CdCo3V4O12 (Im-3)

This crystal was derived from CaCo3V4O12 (Im-3) by replacing Ca by Cd.

The geometry is from r2SCAN (VASP, 520 eV cutoff) under symmetry constraints. Values from PBEsol (VASP) and the machine-learned potential PET-OMat-S follow a separate relaxation.

Computing times, on virtual CPUs of a shared Intel Xeon server
Method | k-points | One run
r2SCAN (VASP) | 6×6×6 | not given
r2SCAN (GPAW) | 6×6×6 | 54 min on 8 CPUs
PBEsol (VASP) | 6×6×6 | not given
HSE06 (VASP) | 3×3×3 | not given
PET-OMat-S | n/a | under 1 s on 1 CPU
PBEsol+DMFT (w2dynamics) | 8×8×8 | not given
One run is the wall time to compute the 20-atom cell from scratch, at fixed geometry with those k-points, plus any analysis of its bands, orbitals and charges, which differs between methods. DMFT's k-points and times are for primitive cells, which can have fewer atoms, and one run covers its bands and all the iterations of its loop.

r2SCAN tends to overstate a metal's moments. r2SCAN often misses the gap of magnetic compounds like this one. The density of states is a broadened average over interpolated bands, and can be 20% or more from the value at the Fermi level itself. The spins were started parallel, and another order may lie lower. A review of the runs doubts the spin moment per atom and band gap from HSE06 (VASP), as the run may have ended in a false, metastable or unconverged electronic or spin state.

Method | Formation energy (eV/atom) | Spin moment per atom (μB) | Volume per atom (Å³) | Density of states within 0.4 eV of E_F (states/eV per atom)
r2SCAN | −2.036 | 0.65 | 9.81 | 0.52
PBEsol | n/a | 0.40 | n/a | 0.80
PET-OMat-S | n/a | n/a | 10.27 | n/a

It has no band gap in r2SCAN, and the states at the Fermi level are mainly V d. In GPAW, r2SCAN gives a density of states within 0.4 eV of E_F of 0.45 states/eV per atom. Dynamical mean-field theory (PBEsol+DMFT in w2dynamics; U = 8.1 eV and J = 0.88 eV on Co d; U = 5.8 eV and J = 0.64 eV on V d; a static U of 8 eV on O p) describes the paramagnet at 600 K. Such results depend on U and J, and some true Mott insulators stay metals. The paramagnet is a metal whose carriers scatter off the localised d electrons of Co, so no mass enhancement is given. It has unscreened d moments of up to 2.8 μB.

At 0 K, PET-OMat-S finds it unstable, with imaginary vibration at the zone centre (down to 254i cm⁻¹).

The crystal is cubic (Im-3). Its primitive cell in extended XYZ format, in Å:
20
Lattice="-3.66 3.66 3.66 3.66 -3.66 3.66 3.66 3.66 -3.66" pbc="T T T"
O 5.09 1.335 0
O -1.43 2.325 3.66
O 1.43 2.325 3.66
O 2.231 1.335 0
O 2.325 3.66 -1.43
O 1.335 0 5.09
O 1.335 0 2.231
O 2.325 3.66 1.43
O 0 2.231 1.335
O 3.66 1.43 2.325
O 3.66 -1.43 2.325
O 0 5.09 1.335
Cd 0 0 0
V -1.83 1.83 1.83
V 1.83 1.83 1.83
V 1.83 -1.83 1.83
V 1.83 1.83 -1.83
Co 0 0 3.66
Co 0 3.66 0
Co 3.66 0 0